Relaxed structures: WSi2

Films of WSi2 with (0001) faces were cut to different thicknesses. Each has the bulk's composition, and bare surfaces. The in-plane lattice was held at the bulk's, and all atoms relaxed.

The (0001) surface of WSi2 (P6222), 6.6 Å film, relaxed in PBE (VASP):
9
Lattice="4.6151 0 0 -2.3076 3.9968 0 0 0 17.4304" pbc="T T F"
Si 0.019 1.369 6.428
Si 2.288 2.627 6.428
W 2.308 0 6.688
Si 3.536 0.623 8.715
W 1.154 1.998 8.715
Si -1.228 3.374 8.715
W -1.154 1.998 10.742
Si 1.176 0.701 11.002
Si 1.131 3.296 11.002

The (0001) surface of WSi2 (P6222), 8.9 Å film, relaxed in PBE (VASP):
12
Lattice="4.6151 0 0 -2.3076 3.9968 0 0 0 19.6455" pbc="T T F"
Si 0.037 1.376 6.433
Si 2.271 2.621 6.433
W 2.308 0 6.706
Si 3.528 0.643 8.715
Si -1.221 3.353 8.715
W 1.154 1.998 8.761
Si 1.087 0.643 10.931
W -1.154 1.998 10.884
Si 1.221 3.353 10.931
W 2.308 0 12.94
Si -0.037 1.376 13.213
Si 2.344 2.621 13.213

The (0001) surface of WSi2 (P6222), 11.1 Å film, relaxed in PBE (VASP):
15
Lattice="4.6151 0 0 -2.3076 3.9968 0 0 0 21.8607" pbc="T T F"
Si 0.044 1.378 6.432
Si 2.263 2.619 6.432
W 2.308 0 6.703
Si 3.531 0.661 8.71
Si -1.223 3.336 8.71
W 1.154 1.998 8.772
Si 1.122 0.648 10.93
W -1.154 1.998 10.93
Si 1.186 3.349 10.93
W 2.308 0 13.089
Si -0.03 1.27 13.151
Si 2.338 2.727 13.151
W 1.154 1.998 15.158
Si 3.4 0.65 15.429
Si -1.092 3.346 15.429

The (0001) surface of WSi2 (P6222), 13.3 Å film, relaxed in PBE (VASP):
18
Lattice="4.6151 0 0 -2.3076 3.9968 0 0 0 24.0759" pbc="T T F"
Si 0.043 1.375 6.432
Si 2.265 2.621 6.432
W 2.308 0 6.714
Si 3.535 0.665 8.711
Si -1.227 3.332 8.711
W 1.154 1.998 8.782
Si 1.13 0.636 10.93
W -1.154 1.998 10.946
Si 1.178 3.361 10.93
W 2.308 0 13.13
Si -0.014 1.296 13.146
Si 2.321 2.7 13.146
W 1.154 1.998 15.294
Si 3.499 0.603 15.365
Si -1.191 3.394 15.365
W -1.154 1.998 17.362
Si 1.17 0.725 17.644
Si 1.138 3.272 17.644
